NbNi4 (Imma)

The starting structure is a calculated one from the Alexandria database (agm005544534).

How was it computed?
The geometry is from r2SCAN (our DFT code, 500 eV cutoff) under symmetry constraints. Single-point runs followed with the hybrid HSE06 (our DFT code). Values from PBEsol (our DFT code) and the machine-learned potential MACE-MPA-0 follow a separate relaxation.

Computing times, on virtual CPUs of a shared AMD EPYC server
Method | k-points | One run
r2SCAN (our DFT code) | 9×9×9 | 2.4 min on 1 CPU
r2SCAN (VASP) | 9×9×9 | not given
PBEsol (our DFT code) | 9×9×9 | 88 s on 1 CPU
r2SCAN (our DFT code, second run) | 9×9×9 | 1.8 min on 1 CPU
MGGAC (VASP) | 9×9×9 | not given
HSE06 (our DFT code) | 9×9×9 | 3 min on 16 CPUs
HSE12 (our DFT code) | 9×9×9 | 76 s on 16 CPUs
MACE-MPA-0 | n/a | under 1 s on 1 CPU
One run is the wall time to compute the 10-atom cell from scratch, at fixed geometry with those k-points, plus any analysis of its bands, orbitals and charges, which differs between methods.

The properties listed below are for a state with no moment on Ni. HSE06 tends to make a metal's bands too wide and its moments too large, so a GGA is often nearer to measurement. The density of states is a broadened average over interpolated bands, and can be 20% or more from the value at the Fermi level itself.

Where are the atoms?
{"space_group": "Imma (No. 74)", "abc_angstrom": [3.79, 5.061, 12.286], "angles": [90, 90, 90], "sites": [["Ni", "4a", 0, 0, 0], ["Ni", "4e", 0, 0.25, 0.6029], ["Ni", "8h", 0, 0.5171, 0.1944], ["Nb", "4e", 0, 0.25, 0.3876]]}

What is known of its stability?
At 0 K, PBEsol finds no imaginary vibration at the zone centre.

What does the calculation predict?
Property | Method and value
Formation energy (eV/atom) | r2SCAN gives −0.168, PBEsol gives −0.222, MACE-MPA-0 gives −0.177
Volume per atom (Å³) | r2SCAN gives 11.78, PBEsol gives 11.66, MACE-MPA-0 gives 12.19
Bulk modulus (GPa) | PBEsol gives 231, MACE-MPA-0 gives 217
Density of states at E_F (states/eV per atom) | r2SCAN gives 0.50, HSE06 gives 0.18, PBEsol gives 0.54
Shear modulus (GPa) | PBEsol gives 77, MACE-MPA-0 gives 73
Debye temperature from elasticity (K) | PBEsol gives 424, MACE-MPA-0 gives 417
Highest phonon at Γ (cm⁻¹) | PBEsol gives 319, MACE-MPA-0 gives 290

It has no band gap in r2SCAN, and the states at the Fermi level are mainly Ni d. It has none in HSE06 or HSE12 either.